Crystal record: Co2Ag3Ni3 (Amm2)

Co2Ag3Ni3 was built from Co2Ag3Cu3 (Amm2; itself made from Cu by substitution) by replacing Cu by Ni.

How was it computed?
The geometry is from PBEsol (our DFT code, 420 eV cutoff) under symmetry constraints. Single-point runs followed with the hybrid HSE06 (our DFT code). Values from the machine-learned potential MACE-MPA-0 follow a separate relaxation.

Computing times, on virtual CPUs of a shared AMD EPYC server
Method | k-points | One run
PBEsol (our DFT code) | 14×7×7 | 3.5 min on 1 CPU
r2SCAN (VASP) | 14×7×7 | not given
SCAN+rVV10 (VASP) | 14×7×7 | not given
HSE06 (our DFT code) | 11×6×6 | 4.9 min on 16 CPUs
HSE03 (our DFT code) | 11×6×6 | 2.2 min on 16 CPUs
MACE-MPA-0 | n/a | under 1 s on 1 CPU
PBEsol+DMFT (w2dynamics) | 12×6×6 | not given
One run is the wall time to compute the 8-atom cell from scratch, at fixed geometry with those k-points, plus any analysis of its bands, orbitals and charges, which differs between methods. DMFT's k-points and times are for primitive cells, which can have fewer atoms, and one run covers its bands and all the iterations of its loop.

HSE06 tends to make a metal's bands too wide and its moments too large, so a GGA is often nearer to measurement. The density of states is a broadened average over interpolated bands, and can be 20% or more from the value at the Fermi level itself. Bulk Co2Ag3Ni3 was computed with parallel spins. At its relaxed geometry under PBEsol, one antiparallel start ends within 15 meV per magnetic atom, so the true order is left open.

Where are the atoms?
The crystal is orthorhombic (Amm2). Its primitive cell in POSCAR format:
Co2Ag3Ni3
1.0
0 0 2.612
-5.8922 -3.3298 0
5.8922 -3.3298 0
Co Ni Ag
2 3 3
Direct
0.5 0.6096 0.3046
0.5 0.3046 0.6096
0 0.5178 0.967
0 0.3182 0.3182
0 0.967 0.5178
0.5 0.9175 0.1556
0 0.7098 0.7098
0.5 0.1556 0.9175

What is known of its stability?
At 0 K, MACE-MPA-0 finds no imaginary vibration in a supercell of 32 atoms. In PBEsol it is unstable against its elements.

What does the calculation predict?
Property | PBEsol | HSE06 | MACE-MPA-0
Formation energy (eV/atom) | 0.231 | n/a | 0.236
Spin moment per atom (μB) | 0.64 | 0.79 | n/a
Volume per atom (Å³) | 12.81 | n/a | 13.66
Bulk modulus (GPa) | n/a | n/a | 134
Density of states at E_F (states/eV per atom) | 0.94 | 0.25 | n/a

It has no band gap in PBEsol, and the states at the Fermi level are mainly Co d and Ni d. It has none in HSE06 or HSE03 either. Dynamical mean-field theory (PBEsol+DMFT in w2dynamics; U = 7.3 eV and J = 0.88 eV on Co d; U = 8.5 eV and J = 0.93 eV on Ni d) describes the paramagnet at 600 K. Such results depend on U and J. The paramagnet is a metal whose quasiparticles are damped, so its mass enhancement is rough. It has a mass enhancement of 3.1 and unscreened d moments of up to 1.2 μB.